Relaxed structures: MgZn4STe4

In MgZn4STe4, every Mg atom was replaced by Be or Cd. Each began in the structure of MgZn4STe4, and the atoms and the lattice relaxed within its symmetry.

MgZn4STe4 (I-4), relaxed in r2SCAN (our DFT code):
{"group": "I-4", "cell": {"a": 9.534, "c": 6.035}, "sites": [["Mg", "2d", 0, 0.5, 0.75], ["S", "2a", 0, 0, 0], ["Te", "8g", 0.1053, 0.2877, 0.4874], ["Zn", "8g", 0.0923, 0.8177, 0.2255]]}

MgZn4STe4 (I-4), relaxed in r2SCAN+D3(BJ) (our DFT code):
{"group": "I-4", "cell": {"a": 9.476, "c": 6.0}, "sites": [["Mg", "2d", 0, 0.5, 0.75], ["S", "2a", 0, 0, 0], ["Te", "8g", 0.1052, 0.2877, 0.4873], ["Zn", "8g", 0.0924, 0.8177, 0.2251]]}

MgZn4STe4 (I-4), relaxed in AM05 (SIESTA):
{"group": "I-4", "cell": {"a": 9.574, "c": 6.059}, "sites": [["Mg", "2d", 0, 0.5, 0.75], ["S", "2a", 0, 0, 0], ["Te", "8g", 0.1053, 0.2871, 0.4861], ["Zn", "8g", 0.0927, 0.8188, 0.2237]]}

BeZn4STe4 (I-4), relaxed in PBEsol (our DFT code):
{"group": "I-4", "cell": {"a": 9.206, "c": 5.835}, "sites": [["Be", "2d", 0, 0.5, 0.75], ["S", "2a", 0, 0, 0], ["Te", "8g", 0.0942, 0.3041, 0.5154], ["Zn", "8g", 0.0928, 0.811, 0.2249]]}

BeZn4STe4 (I-4), relaxed in r2SCAN+D3(BJ) (our DFT code):
{"group": "I-4", "cell": {"a": 9.224, "c": 5.847}, "sites": [["Be", "2d", 0, 0.5, 0.75], ["S", "2a", 0, 0, 0], ["Te", "8g", 0.0945, 0.304, 0.5151], ["Zn", "8g", 0.0927, 0.8109, 0.2252]]}

CdZn4STe4 (I-4), relaxed in r2SCAN (our DFT code):
{"group": "I-4", "cell": {"a": 9.557, "c": 6.051}, "sites": [["Cd", "2d", 0, 0.5, 0.75], ["S", "2a", 0, 0, 0], ["Te", "8g", 0.1074, 0.2854, 0.4839], ["Zn", "8g", 0.0919, 0.8182, 0.2255]]}

CdZn4STe4 (I-4), relaxed in AM05 (SIESTA):
{"group": "I-4", "cell": {"a": 9.589, "c": 6.062}, "sites": [["Cd", "2d", 0, 0.5, 0.75], ["S", "2a", 0, 0, 0], ["Te", "8g", 0.1067, 0.2859, 0.4846], ["Zn", "8g", 0.0923, 0.8191, 0.2239]]}

CdZn4STe4 (I-4), held on the lattice of MgZn4STe4, relaxed in r2SCAN (our DFT code):
{"group": "I-4", "cell": {"a": 9.534, "c": 6.036}, "sites": [["Cd", "2d", 0, 0.5, 0.75], ["S", "2a", 0, 0, 0], ["Te", "8g", 0.1074, 0.2853, 0.4837], ["Zn", "8g", 0.092, 0.8183, 0.2253]]}

CdZn4STe4 (I-4), held on the lattice of MgZn4STe4, relaxed in PBEsol (our DFT code):
{"group": "I-4", "cell": {"a": 9.46, "c": 5.997}, "sites": [["Cd", "2d", 0, 0.5, 0.75], ["S", "2a", 0, 0, 0], ["Te", "8g", 0.1072, 0.2852, 0.4839], ["Zn", "8g", 0.092, 0.8183, 0.2246]]}
